Relaxed structures: PtCoO2

Shear strain was applied to PtCoO2 between [1-100] and [11-20]. The strain is the decrease of the right angle between them, in hundredths of a radian. Only the atoms relaxed in the strained cells.

PtCoO2 (R-3m), relaxed in optB88-vdW (VASP):
{"group": "R-3m", "cell": {"a": 2.848, "c": 17.934}, "sites": [["Co", "3a", 0, 0, 0], ["O", "6c", 0, 0, 0.3877], ["Pt", "3b", 0, 0, 0.5]]}

PtCoO2 (R-3m), +1.5% shear strain between [1-100] and [11-20], relaxed in r2SCAN (our DFT code):
{"group": "P-1", "cell": {"a": 2.803, "b": 2.822, "c": 6.15, "alpha": 76.86, "beta": 76.89, "gamma": 60.65}, "sites": [["Co", "1a", 0, 0, 0], ["O", "2i", 0.3877, 0.3899, 0.837], ["Pt", "1h", 0.5, 0.5, 0.5]]}

PtCoO2 (R-3m), +1.5% shear strain between [1-100] and [11-20], relaxed in PBEsol (our DFT code):
{"group": "P-1", "cell": {"a": 2.791, "b": 2.809, "c": 6.119, "alpha": 76.85, "beta": 76.88, "gamma": 60.65}, "sites": [["Co", "1a", 0, 0, 0], ["O", "2i", 0.3878, 0.3901, 0.8367], ["Pt", "1h", 0.5, 0.5, 0.5]]}

PtCoO2 (R-3m), +1.5% shear strain between [1-100] and [11-20], relaxed in optB88-vdW (VASP):
{"group": "P-1", "cell": {"a": 2.83, "b": 2.849, "c": 6.197, "alpha": 76.83, "beta": 76.86, "gamma": 60.65}, "sites": [["Co", "1a", 0, 0, 0], ["O", "2i", 0.3877, 0.3899, 0.8369], ["Pt", "1h", 0.5, 0.5, 0.5]]}

PtCoO2 (R-3m), +1.5% shear strain between [1-100] and [11-20], relaxed in BEEF-vdW (VASP):
{"group": "P-1", "cell": {"a": 2.858, "b": 2.877, "c": 6.225, "alpha": 76.76, "beta": 76.79, "gamma": 60.65}, "sites": [["Co", "1a", 0, 0, 0], ["O", "2i", 0.3877, 0.3897, 0.8369], ["Pt", "1h", 0.5, 0.5, 0.5]]}

PtCoO2 (R-3m), +1.5% shear strain between [1-100] and [11-20], relaxed in r2SCAN+SOC (our DFT code):
{"group": "P-1", "cell": {"a": 2.803, "b": 2.822, "c": 6.154, "alpha": 76.86, "beta": 76.89, "gamma": 60.65}, "sites": [["Co", "1a", 0, 0, 0], ["O", "2i", 0.3877, 0.39, 0.8369], ["Pt", "1h", 0.5, 0.5, 0.5]]}

PtCoO2 (R-3m), +1.5% shear strain between [1-100] and [11-20], relaxed in HSE06 (our DFT code):
{"group": "P-1", "cell": {"a": 2.802, "b": 2.821, "c": 6.116, "alpha": 76.78, "beta": 76.81, "gamma": 60.65}, "sites": [["Co", "1a", 0, 0, 0], ["O", "2i", 0.3874, 0.3897, 0.8378], ["Pt", "1h", 0.5, 0.5, 0.5]]}

PtCoO2 (R-3m), +1.5% shear strain between [1-100] and [11-20], relaxed in rev-vdW-DF2 (CP2K):
{"group": "P-1", "cell": {"a": 2.818, "b": 2.837, "c": 6.197, "alpha": 76.89, "beta": 76.92, "gamma": 60.65}, "sites": [["Co", "1a", 0, 0, 0], ["O", "2i", 0.3879, 0.3902, 0.8368], ["Pt", "1h", 0.5, 0.5, 0.5]]}

PtCoO2 (R-3m), +3% shear strain between [1-100] and [11-20], relaxed in r2SCAN (our DFT code):
{"group": "P-1", "cell": {"a": 2.785, "b": 2.822, "c": 6.148, "alpha": 76.97, "beta": 77.03, "gamma": 61.29}, "sites": [["Co", "1a", 0, 0, 0], ["O", "2i", 0.3878, 0.3922, 0.837], ["Pt", "1h", 0.5, 0.5, 0.5]]}

PtCoO2 (R-3m), +3% shear strain between [1-100] and [11-20], relaxed in PBEsol (our DFT code):
{"group": "P-1", "cell": {"a": 2.773, "b": 2.81, "c": 6.116, "alpha": 76.96, "beta": 77.02, "gamma": 61.29}, "sites": [["Co", "1a", 0, 0, 0], ["O", "2i", 0.3879, 0.3924, 0.8367], ["Pt", "1h", 0.5, 0.5, 0.5]]}

PtCoO2 (R-3m), +3% shear strain between [1-100] and [11-20], relaxed in optB88-vdW (VASP):
{"group": "P-1", "cell": {"a": 2.812, "b": 2.849, "c": 6.194, "alpha": 76.94, "beta": 77.0, "gamma": 61.29}, "sites": [["Co", "1a", 0, 0, 0], ["O", "2i", 0.3878, 0.3921, 0.8369], ["Pt", "1h", 0.5, 0.5, 0.5]]}

PtCoO2 (R-3m), +3% shear strain between [1-100] and [11-20], relaxed in BEEF-vdW (VASP):
{"group": "P-1", "cell": {"a": 2.84, "b": 2.877, "c": 6.222, "alpha": 76.87, "beta": 76.93, "gamma": 61.29}, "sites": [["Co", "1a", 0, 0, 0], ["O", "2i", 0.3878, 0.3917, 0.8368], ["Pt", "1h", 0.5, 0.5, 0.5]]}

PtCoO2 (R-3m), +3% shear strain between [1-100] and [11-20], relaxed in r2SCAN+SOC (our DFT code):
{"group": "P-1", "cell": {"a": 2.785, "b": 2.822, "c": 6.151, "alpha": 76.97, "beta": 77.03, "gamma": 61.29}, "sites": [["Co", "1a", 0, 0, 0], ["O", "2i", 0.3878, 0.3922, 0.8369], ["Pt", "1h", 0.5, 0.5, 0.5]]}

PtCoO2 (R-3m), +3% shear strain between [1-100] and [11-20], relaxed in HSE06 (our DFT code):
{"group": "P-1", "cell": {"a": 2.784, "b": 2.821, "c": 6.113, "alpha": 76.89, "beta": 76.96, "gamma": 61.29}, "sites": [["Co", "1a", 0, 0, 0], ["O", "2i", 0.3876, 0.392, 0.8378], ["Pt", "1h", 0.5, 0.5, 0.5]]}

PtCoO2 (R-3m), +3% shear strain between [1-100] and [11-20], relaxed in rev-vdW-DF2 (CP2K):
{"group": "P-1", "cell": {"a": 2.8, "b": 2.837, "c": 6.194, "alpha": 77.0, "beta": 77.06, "gamma": 61.29}, "sites": [["Co", "1a", 0, 0, 0], ["O", "2i", 0.388, 0.3926, 0.8368], ["Pt", "1h", 0.5, 0.5, 0.5]]}

PtCoO2 (R-3m), +4.5% shear strain between [1-100] and [11-20], relaxed in r2SCAN (our DFT code):
{"group": "P-1", "cell": {"a": 2.767, "b": 2.822, "c": 6.145, "alpha": 77.07, "beta": 77.17, "gamma": 61.95}, "sites": [["Co", "1a", 0, 0, 0], ["O", "2i", 0.388, 0.3944, 0.8369], ["Pt", "1h", 0.5, 0.5, 0.5]]}

PtCoO2 (R-3m), +4.5% shear strain between [1-100] and [11-20], relaxed in PBEsol (our DFT code):
{"group": "P-1", "cell": {"a": 2.755, "b": 2.81, "c": 6.114, "alpha": 77.06, "beta": 77.16, "gamma": 61.95}, "sites": [["Co", "1a", 0, 0, 0], ["O", "2i", 0.3881, 0.3946, 0.8366], ["Pt", "1h", 0.5, 0.5, 0.5]]}

PtCoO2 (R-3m), +4.5% shear strain between [1-100] and [11-20], relaxed in optB88-vdW (VASP):
{"group": "P-1", "cell": {"a": 2.793, "b": 2.849, "c": 6.192, "alpha": 77.05, "beta": 77.14, "gamma": 61.95}, "sites": [["Co", "1a", 0, 0, 0], ["O", "2i", 0.388, 0.3943, 0.8368], ["Pt", "1h", 0.5, 0.5, 0.5]]}

PtCoO2 (R-3m), +4.5% shear strain between [1-100] and [11-20], relaxed in BEEF-vdW (VASP):
{"group": "P-1", "cell": {"a": 2.821, "b": 2.878, "c": 6.219, "alpha": 76.98, "beta": 77.07, "gamma": 61.95}, "sites": [["Co", "1a", 0, 0, 0], ["O", "2i", 0.388, 0.3937, 0.8368], ["Pt", "1h", 0.5, 0.5, 0.5]]}

PtCoO2 (R-3m), +4.5% shear strain between [1-100] and [11-20], relaxed in r2SCAN+SOC (our DFT code):
{"group": "P-1", "cell": {"a": 2.767, "b": 2.822, "c": 6.148, "alpha": 77.08, "beta": 77.18, "gamma": 61.95}, "sites": [["Co", "1a", 0, 0, 0], ["O", "2i", 0.388, 0.3945, 0.8368], ["Pt", "1h", 0.5, 0.5, 0.5]]}

PtCoO2 (R-3m), +4.5% shear strain between [1-100] and [11-20], relaxed in HSE06 (our DFT code):
{"group": "P-1", "cell": {"a": 2.766, "b": 2.822, "c": 6.11, "alpha": 77.0, "beta": 77.1, "gamma": 61.95}, "sites": [["Co", "1a", 0, 0, 0], ["O", "2i", 0.3877, 0.3943, 0.8377], ["Pt", "1h", 0.5, 0.5, 0.5]]}

PtCoO2 (R-3m), +4.5% shear strain between [1-100] and [11-20], relaxed in rev-vdW-DF2 (CP2K):
{"group": "P-1", "cell": {"a": 2.781, "b": 2.837, "c": 6.192, "alpha": 77.1, "beta": 77.2, "gamma": 61.95}, "sites": [["Co", "1a", 0, 0, 0], ["O", "2i", 0.3883, 0.3943, 0.8367], ["Pt", "1h", 0.5, 0.5, 0.5]]}
